Relaxed structures: Mg2GeO4

In Mg2GeO4, a fraction x of the Mg atoms was replaced by Zn. Every composition used one cell of 14 atoms with 4 of these sites, and the atoms and the lattice relaxed.

Mg2GeO4 (Fd-3m), relaxed in vdW-DF-C09 (SIESTA):
{"group": "Fd-3m", "origin": 2, "cell": {"a": 8.318}, "sites": [["Ge", "8a", 0.125, 0.125, 0.125], ["Mg", "16d", 0, 0, 0.5], ["O", "32e", 0.001, 0.001, 0.749]]}

Mg3ZnGe2O8 (R-3m), relaxed in PBEsol (VASP):
{"group": "R-3m", "cell": {"a": 5.877, "c": 14.249}, "sites": [["Ge", "6c", 0, 0, 0.3746], ["Mg", "9d", 0, 0.5, 0.5], ["O", "6c", 0, 0, 0.2493], ["O", "18h", 0.0028, 0.5014, 0.249], ["Zn", "3a", 0, 0, 0]]}

Mg3ZnGe2O8 (R-3m), relaxed in vdW-DF-C09 (SIESTA):
{"group": "R-3m", "cell": {"a": 5.911, "c": 14.345}, "sites": [["Ge", "6c", 0, 0, 0.3744], ["Mg", "9d", 0, 0.5, 0.5], ["O", "6c", 0, 0, 0.2483], ["O", "18h", 0.0001, 0.5, 0.7511], ["Zn", "3a", 0, 0, 0]]}

MgZnGeO4 (Imma), relaxed in vdW-DF-C09 (SIESTA):
{"group": "Imma", "cell": {"a": 5.879, "b": 5.931, "c": 8.343}, "sites": [["Ge", "4e", 0, 0.25, 0.6238], ["Mg", "4a", 0, 0, 0], ["O", "8h", 0, 0.0013, 0.7514], ["O", "8i", 0.2463, 0.25, 0.9995], ["Zn", "4c", 0.25, 0.25, 0.25]]}

MgZn3Ge2O8 (R-3m), relaxed in vdW-DF-C09 (SIESTA):
{"group": "R-3m", "cell": {"a": 5.906, "c": 14.516}, "sites": [["Ge", "6c", 0, 0, 0.3755], ["Mg", "3a", 0, 0, 0], ["O", "6c", 0, 0, 0.25], ["O", "18h", 0.0024, 0.5012, 0.7492], ["Zn", "9d", 0, 0.5, 0.5]]}

Zn2GeO4 (Fd-3m), relaxed in vdW-DF-C09 (SIESTA):
{"group": "Fd-3m", "origin": 2, "cell": {"a": 8.375}, "sites": [["Ge", "8a", 0.125, 0.125, 0.125], ["O", "32e", 0.0003, 0.0003, 0.7497], ["Zn", "16d", 0, 0, 0.5]]}
